Relaxed structures: CrRh2Ni5

One point defect at a time was put into CrRh2Ni5: Ni vacancy (site 1 of 3); Rh-on-Ni antisite (site 1 of 3); Cr-on-Ni antisite (site 2 of 3). The perfect cell has 32 atoms. Its lattice was held, and the atoms relaxed.

CrRh2Ni5 (Pbam), relaxed in r2SCAN:
{"group": "Pbam", "cell": {"a": 5.058, "b": 10.124, "c": 3.556}, "sites": [["Cr", "2a", 0, 0, 0], ["Ni", "2c", 0, 0.5, 0], ["Ni", "4g", 0.0057, 0.2466, 0], ["Ni", "4h", 0.245, 0.6268, 0.5], ["Rh", "4h", 0.2424, 0.8793, 0.5]]}

A neutral Ni vacancy (site 1 of 3) in CrRh2Ni5 (Pbam), 32-atom cell, spin-polarized, relaxed in r2SCAN:
{"group": "C2/m", "cell": {"a": 10.115, "b": 7.112, "c": 10.124, "beta": 90.0}, "sites": [["Cr", "2a", 0, 0, 0], ["Cr", "2b", 0, 0.5, 0], ["Cr", "4i", 0.2454, 0, 0.501], ["Ni", "2d", 0, 0.5, 0.5], ["Ni", "4i", 0.0009, 0, 0.7513], ["Ni", "4i", 0.0013, 0.5, 0.2476], ["Ni", "4i", 0.247, 0.5, 0.2559], ["Ni", "4i", 0.2484, 0, 0.2506], ["Ni", "4i", 0.2499, 0.5, 0.0006], ["Ni", "8j", 0.1265, 0.2549, 0.6275], ["Ni", "8j", 0.1275, 0.2497, 0.1281], ["Rh", "8j", 0.1199, 0.242, 0.3805], ["Rh", "8j", 0.1247, 0.2491, 0.8745]]}

A neutral Rh-on-Ni antisite (site 1 of 3) in CrRh2Ni5 (Pbam), 32-atom cell, relaxed in r2SCAN:
{"group": "C2/m", "cell": {"a": 10.115, "b": 7.112, "c": 10.124, "beta": 90.0}, "sites": [["Cr", "2a", 0, 0, 0], ["Cr", "2b", 0, 0.5, 0], ["Cr", "4i", 0.2479, 0.5, 0.4996], ["Ni", "2d", 0, 0.5, 0.5], ["Ni", "4i", 0.0038, 0.5, 0.2455], ["Ni", "4i", 0.0046, 0, 0.2451], ["Ni", "4i", 0.243, 0, 0.7491], ["Ni", "4i", 0.2466, 0.5, 0.7458], ["Ni", "4i", 0.2492, 0, 0.0008], ["Ni", "8j", 0.1219, 0.2528, 0.6271], ["Ni", "8j", 0.1284, 0.2509, 0.1261], ["Rh", "2c", 0, 0, 0.5], ["Rh", "8j", 0.1204, 0.251, 0.8798], ["Rh", "8j", 0.1314, 0.2564, 0.3766]]}

A neutral Cr-on-Ni antisite (site 2 of 3) in CrRh2Ni5 (Pbam), 32-atom cell, relaxed in r2SCAN:
32
Lattice="-5.0575 0 -3.5562 5.0575 0 -3.5562 0 -10.1243 0" pbc="T T T"
Rh -1.213 -8.873 -5.346
Ni 1.312 -8.844 -5.332
Ni -1.251 -6.344 -5.34
Rh 1.284 -6.302 -5.348
Rh -1.316 -3.843 -5.334
Ni 1.226 -3.788 -5.331
Ni -1.283 -1.271 -5.325
Rh 1.233 -1.229 -5.325
Cr -5.019 -10.102 -3.556
Cr -5.018 -7.679 -3.556
Ni -2.525 -7.572 -3.556
Ni 0.029 -7.629 -3.556
Ni 2.572 -7.524 -3.556
Ni -0.005 -5.071 -3.556
Ni 5.039 -5.079 -3.556
Cr -2.562 -5.027 -3.556
Cr 2.544 -5.029 -3.556
Ni -2.568 -2.563 -3.556
Ni 2.503 -2.559 -3.556
Ni -0.038 -2.501 -3.556
Ni 5.025 -2.499 -3.556
Ni -2.525 -0.031 -3.556
Cr 0.014 -0.005 -3.556
Ni 2.553 -0.006 -3.556
Rh -1.213 -8.873 -1.766
Ni 1.312 -8.844 -1.78
Ni -1.251 -6.344 -1.773
Rh 1.284 -6.302 -1.764
Rh -1.316 -3.843 -1.778
Ni 1.226 -3.788 -1.781
Ni -1.283 -1.271 -1.788
Rh 1.233 -1.229 -1.788
